Relaxed structures: ZrNbCN

A uniaxial stress strained ZrNbCN along [11-20]. Positive strain is tensile. The atoms and the rest of the lattice relaxed, so that the only stress is the imposed one.

ZrNbCN (R3m), +1% uniaxial strain along [11-20], relaxed in PBEsol (VASP):
{"group": "Cm", "cell": {"a": 5.506, "b": 3.217, "c": 5.525, "beta": 109.54}, "sites": [["C", "2a", 0.2533, 0, 0.7602], ["N", "2a", 0.2475, 0.5, 0.242], ["Nb", "2a", 0.4973, 0.5, 0.993], ["Zr", "2a", 0.0019, 0.5, 0.5049]]}

ZrNbCN (R3m), +2% uniaxial strain along [11-20], relaxed in PBEsol (VASP):
{"group": "Cm", "cell": {"a": 5.494, "b": 3.249, "c": 5.514, "beta": 109.67}, "sites": [["C", "2a", 0.2533, 0, 0.7602], ["N", "2a", 0.2477, 0.5, 0.242], ["Nb", "2a", 0.4969, 0.5, 0.9931], ["Zr", "2a", 0.0022, 0.5, 0.5047]]}

ZrNbCN (R3m), +3% uniaxial strain along [11-20], relaxed in PBEsol (VASP):
{"group": "Cm", "cell": {"a": 5.482, "b": 3.281, "c": 5.502, "beta": 109.79}, "sites": [["C", "2a", 0.2468, 0.5, 0.2398], ["N", "2a", 0.2521, 0, 0.7579], ["Nb", "2a", 0.0035, 0, 0.0068], ["Zr", "2a", 0.4976, 0, 0.4955]]}

ZrNbCN (R3m), +3% uniaxial strain along [11-20], other dimensions held, relaxed in PBEsol (VASP):
{"group": "Cm", "cell": {"a": 5.517, "b": 3.281, "c": 5.537, "beta": 109.4}, "sites": [["C", "2a", 0.2468, 0.5, 0.2397], ["N", "2a", 0.2521, 0, 0.7579], ["Nb", "2a", 0.0043, 0, 0.0076], ["Zr", "2a", 0.4969, 0, 0.4949]]}
